Relaxed structures: MoMnAs

The outermost plane of Mn on both faces of a (110) film of MoMnAs was replaced by Ti, Cr or Fe. The film has 12 atoms in its cell. They relaxed, at the in-plane lattice that an earlier step gave it.

A (110) film of MoMnAs, about 8 Å thick (on the ordered crystal's own axes), spin-polarized, relaxed in PBEsol:
12
Lattice="5.5803 0 0 0 3.9458 0 0 0 18.9286" pbc="T T F"
As 0.018 1.973 6.467
Mn 4.125 0 6.568
Mo 2.726 1.973 6.579
Mo 0.032 0 8.411
As 2.813 0 8.527
Mn 1.447 1.973 8.467
As 0.022 1.973 10.402
Mn 4.238 0 10.461
Mo 2.822 1.973 10.518
Mo 5.516 0 12.349
Mn 1.335 1.973 12.361
As 2.808 0 12.461

A (110) film of MoMnAs, about 8 Å thick (on the ordered crystal's own axes), spin-polarized, relaxed in r2SCAN (doubtful):
12
Lattice="5.5803 0 0 0 3.9458 0 0 0 18.9286" pbc="T T F"
Mn 4.129 0 6.34
As 0.032 1.973 6.422
Mo 2.638 1.973 6.476
Mo 0.051 0 8.429
As 2.851 0 8.478
Mn 1.459 1.973 8.493
Mn 4.249 0 10.436
As 0.061 1.973 10.45
Mo 2.841 1.973 10.499
As 2.822 0 12.507
Mo 5.428 0 12.453
Mn 1.339 1.973 12.588

A (110) film of MoMnAs, about 8 Å thick (on the ordered crystal's own axes), with Ti for the outermost Mn, relaxed in PBEsol:
12
Lattice="5.5803 0 0 0 3.9458 0 0 0 19.0076" pbc="T T F"
Ti 4.158 0 6.158
Mo 2.503 1.973 6.599
As 5.552 1.973 6.649
As 2.944 0 8.421
Mo 0.079 0 8.499
Mn 1.507 1.973 8.589
Mn 4.297 0 10.418
Mo 2.869 1.973 10.508
As 0.154 1.973 10.586
As 2.761 0 12.358
Mo 5.293 0 12.409
Ti 1.368 1.973 12.85

A (110) film of MoMnAs, about 8 Å thick (on the ordered crystal's own axes), with Ti for the outermost Mn, relaxed in r2SCAN:
12
Lattice="5.5803 0 0 0 3.9458 0 0 0 19.0076" pbc="T T F"
Ti 4.16 0 6.135
Mo 2.492 1.973 6.566
As 5.556 1.973 6.606
As 2.946 0 8.417
Mo 0.078 0 8.495
Mn 1.509 1.973 8.575
Mn 4.299 0 10.432
Mo 2.868 1.973 10.512
As 0.156 1.973 10.591
As 2.765 0 12.401
Mo 5.282 0 12.441
Ti 1.37 1.973 12.872

A (110) film of MoMnAs, about 8 Å thick (on the ordered crystal's own axes), with Cr for the outermost Mn, spin-polarized, relaxed in PBEsol:
12
Lattice="5.5803 0 0 0 3.9458 0 0 0 19.0076" pbc="T T F"
Cr 4.133 0 6.483
As 0.018 1.973 6.528
Mo 2.653 1.973 6.601
Mo 0.042 0 8.464
As 2.851 0 8.529
Mn 1.464 1.973 8.53
Mn 4.254 0 10.477
As 0.061 1.973 10.478
Mo 2.832 1.973 10.544
Mo 5.443 0 12.407
As 2.808 0 12.48
Cr 1.343 1.973 12.525

A (110) film of MoMnAs, about 8 Å thick (on the ordered crystal's own axes), with Cr for the outermost Mn, spin-polarized, relaxed in r2SCAN (doubtful):
12
Lattice="5.5803 0 0 0 3.9458 0 0 0 19.0076" pbc="T T F"
Cr 4.111 0 6.38
As 0.056 1.973 6.425
Mo 2.633 1.973 6.488
Mo 0.038 0 8.436
As 2.859 0 8.517
Mn 1.463 1.973 8.504
Mn 4.253 0 10.503
As 0.069 1.973 10.49
Mo 2.828 1.973 10.571
Mo 5.423 0 12.52
As 2.847 0 12.582
Cr 1.321 1.973 12.628

A (110) film of MoMnAs, about 8 Å thick (on the ordered crystal's own axes), with Fe for the outermost Mn, relaxed in PBEsol:
12
Lattice="5.5803 0 0 0 3.9458 0 0 0 19.0076" pbc="T T F"
As 0.014 1.973 6.476
Mo 2.743 1.973 6.636
Fe 4.129 0 6.714
Mo 0.033 0 8.451
Mn 1.449 1.973 8.487
As 2.793 0 8.582
As 0.003 1.973 10.426
Mn 4.239 0 10.52
Mo 2.823 1.973 10.556
Fe 1.339 1.973 12.294
Mo 5.533 0 12.371
As 2.804 0 12.531

A (110) film of MoMnAs, about 8 Å thick (on the ordered crystal's own axes), with Fe for the outermost Mn, relaxed in r2SCAN:
12
Lattice="5.5803 0 0 0 3.9458 0 0 0 19.0076" pbc="T T F"
As 0.019 1.973 6.445
Mo 2.729 1.973 6.605
Fe 4.128 0 6.693
Mo 0.031 0 8.443
Mn 1.451 1.973 8.478
As 2.803 0 8.567
As 0.013 1.973 10.441
Mn 4.241 0 10.53
Mo 2.821 1.973 10.565
Fe 1.338 1.973 12.315
Mo 5.52 0 12.403
As 2.809 0 12.563
